Relaxed structures: MgTa2O6

One point defect at a time was put into MgTa2O6: O vacancy (site 1 of 2); O vacancy (site 2 of 2); Mg vacancy. The perfect cell has 36 atoms. Its lattice was held, and the atoms relaxed.

A neutral O vacancy (site 1 of 2) in MgTa2O6 (P42/mnm), 36-atom cell, relaxed in PBEsol (VASP):
35
Lattice="-4.7281 4.7281 0 -4.7281 -4.7281 0 4.7281 0 9.1819" pbc="T T T"
O -6.166 -1.438 0.046
Mg -4.726 0.003 0.001
O -3.25 1.478 0.018
Ta -2.373 -2.373 1.53
Ta -2.3 2.428 1.528
O -3.765 -0.959 1.611
O -0.959 0.948 1.629
O -5.687 0.963 1.611
O -3.78 3.769 1.629
O -3.335 -3.335 2.98
O -6.124 -1.395 3.008
O -1.416 -1.416 2.965
Ta -4.682 0.046 3.048
O -3.309 1.419 2.991
Ta -0.013 -0.013 3.051
Mg -2.376 -2.376 4.556
O 0.83 -0.952 4.635
O -3.816 -0.885 4.59
O -0.952 0.83 4.635
O -5.613 0.912 4.59
Mg -2.356 2.372 4.586
Ta -0.137 -0.137 6.147
Ta -4.71 0.018 6.122
O -3.307 1.421 6.198
O 1.476 1.476 6.17
O -1.395 3.333 6.216
O -0.928 -3.73 7.556
Ta -2.417 -2.417 7.62
O 0.928 -0.968 7.551
O -3.73 -0.928 7.556
O -0.968 0.928 7.551
Ta -2.356 2.372 7.63
Mg -4.72 0.008 9.179
O -3.26 1.469 9.169
O -1.462 3.266 9.171

A neutral O vacancy (site 2 of 2) in MgTa2O6 (P42/mnm), 36-atom cell, relaxed in PBEsol (VASP):
{"group": "Imm2", "cell": {"a": 6.687, "b": 18.364, "c": 6.687}, "sites": [["Mg", "2a", 0, 0, 0.9958], ["Mg", "2b", 0, 0.5, 0.9983], ["Mg", "4d", 0, 0.2495, 0.5013], ["O", "2a", 0, 0, 0.6899], ["O", "2b", 0, 0.5, 0.3091], ["O", "2b", 0, 0.5, 0.6897], ["O", "4d", 0, 0.1607, 0.7085], ["O", "4d", 0, 0.1624, 0.2999], ["O", "4d", 0, 0.3369, 0.7006], ["O", "4d", 0, 0.3391, 0.2952], ["O", "8e", 0.19, 0.25, 0.0009], ["O", "8e", 0.2021, 0.0867, 0.0062], ["O", "8e", 0.2044, 0.4124, 0.9933], ["Ta", "4d", 0, 0.0832, 0.4973], ["Ta", "4d", 0, 0.1656, 0.0017], ["Ta", "4d", 0, 0.3336, 0.9978], ["Ta", "4d", 0, 0.4163, 0.5005]]}

A neutral Mg vacancy in MgTa2O6 (P42/mnm), 36-atom cell, spin-polarized, relaxed in PBEsol (VASP):
{"group": "Immm", "cell": {"a": 6.687, "b": 6.687, "c": 18.364}, "sites": [["Mg", "2c", 0, 0, 0.5], ["Mg", "4j", 0, 0.5, 0.2493], ["O", "4g", 0, 0.3114, 0], ["O", "4h", 0, 0.3087, 0.5], ["O", "8l", 0, 0.2955, 0.3374], ["O", "8l", 0, 0.2975, 0.1628], ["O", "8m", 0.1914, 0, 0.2508], ["O", "8m", 0.2028, 0, 0.4121], ["O", "8m", 0.213, 0, 0.0942], ["Ta", "4i", 0, 0, 0.1621], ["Ta", "4i", 0, 0, 0.3314], ["Ta", "4j", 0, 0.5, 0.0806], ["Ta", "4j", 0, 0.5, 0.4171]]}
